Relaxed structures: La3Pt2Si4

One point defect at a time was put into La3Pt2Si4: Pt-on-Si antisite (next to 2 Pt and 1 Si); La vacancy (site 1 of 2); La-on-Pt antisite. The perfect cell has 27 atoms. Its lattice was held, and the atoms relaxed.

La3Pt2Si4 (C2/m), relaxed in PBEsol:
{"group": "C2/m", "cell": {"a": 11.3, "b": 4.157, "c": 8.368, "beta": 99.41}, "sites": [["La", "2a", 0, 0, 0], ["La", "4i", 0.1665, 0.5, 0.6638], ["Pt", "4i", 0.1073, 0.5, 0.2766], ["Si", "4i", 0.0506, 0, 0.3853], ["Si", "4i", 0.2258, 0.5, 0.0642]]}

A neutral Pt-on-Si antisite (next to 2 Pt and 1 Si) in La3Pt2Si4 (C2/m), 27-atom cell, relaxed in r2SCAN:
27
Lattice="1.3088 0 -8.3617 5.737 -6.2656 0.0412 -5.737 -6.2656 -0.0412" pbc="T T T"
La -4.396 -6.266 -8.323
Si -1.894 -8.347 -7.91
Si -1.894 -4.184 -7.91
Si 3.788 -6.266 -7.823
Pt 2.277 -10.31 -6.099
Pt 2.277 -2.221 -6.099
Pt 2.207 -6.266 -6.031
La -0.995 -10.427 -5.571
La -1.071 -6.266 -5.6
La -0.995 -2.104 -5.571
Si 1.376 -8.323 -5.128
Si 1.376 -4.209 -5.128
Pt -4.463 -6.266 -5.004
Si -0.097 -8.353 -3.234
Si -0.097 -4.178 -3.234
Si 5.563 -6.266 -3.069
La 2.324 -10.436 -2.816
La 2.314 -6.266 -2.785
La 2.324 -2.095 -2.816
Pt -0.901 -6.266 -2.362
Pt -0.908 -10.416 -2.319
Pt -0.908 -2.116 -2.319
Si -2.474 -6.266 -0.57
Si 3.262 -8.334 -0.499
Si 3.262 -4.197 -0.499
La 0.01 -8.357 -0.011
La 0.01 -4.174 -0.011

A neutral Pt-on-Si antisite (next to 2 Pt and 1 Si) in La3Pt2Si4 (C2/m), 27-atom cell, relaxed in PBEsol:
27
Lattice="1.3583 0 -8.2567 5.6502 -6.2354 -0.0069 -5.6502 -6.2354 0.0069" pbc="T T T"
La -4.264 -6.235 -8.164
Si -1.793 -8.311 -7.787
Si 3.799 -6.235 -7.753
Si -1.793 -4.16 -7.787
Pt 2.285 -10.263 -6.03
Pt 2.218 -6.235 -5.971
Pt 2.285 -2.208 -6.03
La -0.941 -10.382 -5.484
La -1.024 -6.235 -5.513
La -0.941 -2.089 -5.484
Si 1.384 -8.279 -5.074
Si 1.384 -4.192 -5.074
Pt -4.348 -6.235 -4.912
Si -0.056 -8.312 -3.184
Si -0.056 -4.158 -3.184
Si 5.525 -6.235 -3.065
La 2.323 -10.387 -2.802
La 2.31 -6.235 -2.767
La 2.323 -2.084 -2.802
Pt -0.865 -10.365 -2.275
Pt -0.853 -6.235 -2.31
Pt -0.865 -2.106 -2.275
Si 3.201 -8.294 -0.522
Si -2.446 -6.235 -0.541
Si 3.201 -4.177 -0.522
La 0.007 -8.321 -0.009
La 0.007 -4.15 -0.009

A neutral La vacancy (site 1 of 2) in La3Pt2Si4 (C2/m), 27-atom cell, relaxed in r2SCAN:
{"group": "C2/m", "cell": {"a": 11.474, "b": 12.531, "c": 8.464, "beta": 98.48}, "sites": [["La", "4g", 0, 0.3279, 0], ["La", "4i", 0.1668, 0.5, 0.6668], ["La", "8j", 0.1644, 0.1664, 0.6675], ["Pt", "4i", 0.1097, 0.5, 0.2792], ["Pt", "8j", 0.1136, 0.1669, 0.2852], ["Si", "4i", 0.0546, 0, 0.3874], ["Si", "4i", 0.2176, 0.5, 0.0594], ["Si", "8j", 0.0496, 0.3338, 0.3841], ["Si", "8j", 0.2228, 0.1668, 0.063]]}

A neutral La vacancy (site 1 of 2) in La3Pt2Si4 (C2/m), 27-atom cell, relaxed in PBEsol:
{"group": "C2/m", "cell": {"a": 11.3, "b": 12.471, "c": 8.368, "beta": 99.41}, "sites": [["La", "4g", 0, 0.3288, 0], ["La", "4i", 0.1687, 0.5, 0.6669], ["La", "8j", 0.166, 0.1669, 0.6652], ["Pt", "4i", 0.1083, 0.5, 0.2777], ["Pt", "8j", 0.1117, 0.167, 0.2832], ["Si", "4i", 0.0509, 0, 0.3838], ["Si", "4i", 0.2203, 0.5, 0.0603], ["Si", "8j", 0.0481, 0.334, 0.3834], ["Si", "8j", 0.2237, 0.1671, 0.0628]]}

A neutral La-on-Pt antisite in La3Pt2Si4 (C2/m), 27-atom cell, relaxed in r2SCAN:
27
Lattice="1.3088 0 -8.3617 5.737 -6.2656 0.0412 -5.737 -6.2656 -0.0412" pbc="T T T"
La 6.995 -6.266 -8.319
La 1.228 -8.651 -8.194
La 1.228 -3.88 -8.194
Si -1.974 -8.358 -7.853
Si -1.974 -4.173 -7.853
Si 3.731 -6.266 -7.845
Pt 2.095 -6.266 -6.173
Pt 2.176 -10.473 -6.019
Pt 2.176 -2.059 -6.019
La 4.687 -8.343 -5.598
La -1.004 -6.266 -5.626
La 4.687 -4.188 -5.598
Si -4.332 -6.266 -5.156
Si 1.448 -8.36 -5.126
Si 1.448 -4.171 -5.126
Si -0.189 -8.451 -3.413
Si -0.189 -4.08 -3.413
Si 5.695 -6.266 -3.17
La 2.58 -6.266 -3.037
La 2.295 -10.422 -2.796
La 2.295 -2.109 -2.796
Pt -0.954 -10.464 -2.358
Pt -0.954 -2.067 -2.358
La -0.017 -6.266 -1.63
Si 3.158 -8.306 -0.551
Si 3.158 -4.226 -0.551
Si -2.65 -6.266 -0.529

A neutral La-on-Pt antisite in La3Pt2Si4 (C2/m), 27-atom cell, relaxed in PBEsol:
27
Lattice="1.3583 0 -8.2567 5.6502 -6.2354 -0.0069 -5.6502 -6.2354 0.0069" pbc="T T T"
La 1.254 -8.631 -8.108
La 1.254 -3.84 -8.108
Si -1.87 -8.314 -7.736
Si 3.809 -6.235 -7.717
Si -1.87 -4.156 -7.736
Pt 2.084 -6.235 -6.146
Pt 2.198 -10.419 -5.947
Pt 2.198 -2.052 -5.947
La 4.657 -8.306 -5.553
La 4.657 -4.164 -5.553
La -0.957 -6.235 -5.528
Si 1.455 -8.312 -5.071
Si -4.243 -6.235 -5.061
Si 1.455 -4.159 -5.071
Si -0.17 -8.384 -3.349
Si -0.17 -4.087 -3.349
Si 5.656 -6.235 -3.164
La 2.574 -6.235 -3.036
La 2.294 -10.377 -2.778
La 2.294 -2.094 -2.778
Pt -0.916 -10.416 -2.317
Pt -0.916 -2.055 -2.317
La 0.088 -6.235 -1.533
Si 3.067 -8.258 -0.592
Si 3.067 -4.213 -0.592
Si -2.585 -6.235 -0.519
La 5.601 -6.235 -0.006
